Relaxed structures: Ge2SiP3

Biaxial strain was applied to a sheet of Ge2SiP3 in its plane. Positive strain is tensile. Only the atoms relaxed in the strained cells.

A sheet of Ge2SiP3, relaxed in PBE (GPAW):
12
Lattice="3.6156 0 0 -1.8078 10.5671 0 0 0 17.8959" pbc="T T F"
P 1.808 2.431 6.489
P 0 5.784 7.325
P 1.808 9.695 7.267
Ge 0 3.438 7.619
Ge 1.808 0.517 7.899
Si 1.808 6.092 8.732
Ge 1.808 8.448 9.31
Ge 0 3.472 10.096
Si 1.808 0.552 10.334
P 1.808 4.882 10.698
P 0 8.898 10.782
P 0 1.499 11.402

A sheet of Ge2SiP3, +1.5% biaxial strain in its plane, relaxed in PBE (GPAW):
12
Lattice="3.6699 0 0 -1.835 10.7256 0 0 0 17.8959" pbc="T T F"
P 1.835 2.483 6.52
P 1.835 9.87 7.263
P 0 5.852 7.354
Ge 0 3.494 7.635
Ge 1.835 0.528 7.89
Si 1.835 6.179 8.749
Ge 1.835 8.579 9.295
Ge 0 3.521 10.105
Si 1.835 0.556 10.318
P 1.835 4.925 10.7
P 0 9.05 10.754
P 0 1.507 11.371

A sheet of Ge2SiP3, +3% biaxial strain in its plane, relaxed in PBE (GPAW):
12
Lattice="3.7242 0 0 -1.8621 10.8841 0 0 0 17.8959" pbc="T T F"
P 1.862 2.535 6.55
P 1.862 10.045 7.26
P 0 5.92 7.381
Ge 0 3.551 7.649
Ge 1.862 0.54 7.881
Si 1.862 6.263 8.764
Ge 1.862 8.712 9.282
Ge 0 3.568 10.113
Si 1.862 0.559 10.303
P 1.862 4.968 10.701
P 0 9.202 10.727
P 0 1.516 11.342

A sheet of Ge2SiP3, +4.5% biaxial strain in its plane, relaxed in PBE (GPAW):
12
Lattice="3.7784 0 0 -1.8892 11.0426 0 0 0 17.8959" pbc="T T F"
P 1.889 2.587 6.578
P 1.889 10.222 7.258
P 0 5.99 7.407
Ge 0 3.609 7.66
Ge 1.889 0.553 7.874
Si 1.889 6.346 8.778
Ge 1.889 8.847 9.271
Ge 0 3.613 10.12
Si 1.889 0.562 10.29
P 1.889 5.009 10.7
P 0 9.354 10.704
P 0 1.525 11.313
